V3Cr3Ga2 (Pmm2)

The starting structure is that of V3Ga (Pm-3n), with half of the V replaced by Cr in one ordered arrangement.

We optimised the atoms and lattice with plane-wave PBE in VASP, keeping the symmetry. For comparison we relaxed it with the machine-learned potential PET-OMat-S.

Computing times, on virtual CPUs of a shared server
Method | k-points | One run
PBE (VASP) | 9×9×9 | 4.4 min on 2 CPUs
PET-OMat-S | n/a | under 1 s on 1 CPU
One run is the wall time to compute the 8-atom cell from scratch, at fixed geometry with those k-points, plus any analysis of its bands, orbitals and charges, which differs between methods.

The density of states is a broadened average over interpolated bands, and can be 20% or more from the value at the Fermi level itself. The properties listed below are for a state with no moment on Cr. The k-mesh alone can make changes of about 3% in the density of states, so its trend here is hardly resolved.

Property | Method and value
Formation energy (eV/atom) | PBE gives −0.123, PET-OMat-S gives −0.113
Volume per atom (Å³) | PBE gives 12.87, PET-OMat-S gives 12.89
Bulk modulus (GPa) | PET-OMat-S gives 163
Density of states at E_F (states/eV per atom) | PBE gives 1.03

It has no band gap in PBE, and the states at the Fermi level are mainly Cr d and V d.

At 0 K, PET-OMat-S finds no imaginary vibration in a supercell of 64 atoms.

The crystal is orthorhombic (Pmm2). Its primitive cell in fractional coordinates:
a, b, c = 4.695, 4.701, 4.666 Å; α, β, γ = 90°, 90°, 90°
V 0.2494 0 0.499
V 0.7506 0 0.499
V 0 0.5 0.7538
Cr 0.5 0.238 0.0004
Cr 0.5 0.762 0.0004
Cr 0 0.5 0.2489
Ga 0.5 0.5 0.4975
Ga 0 0 0.0009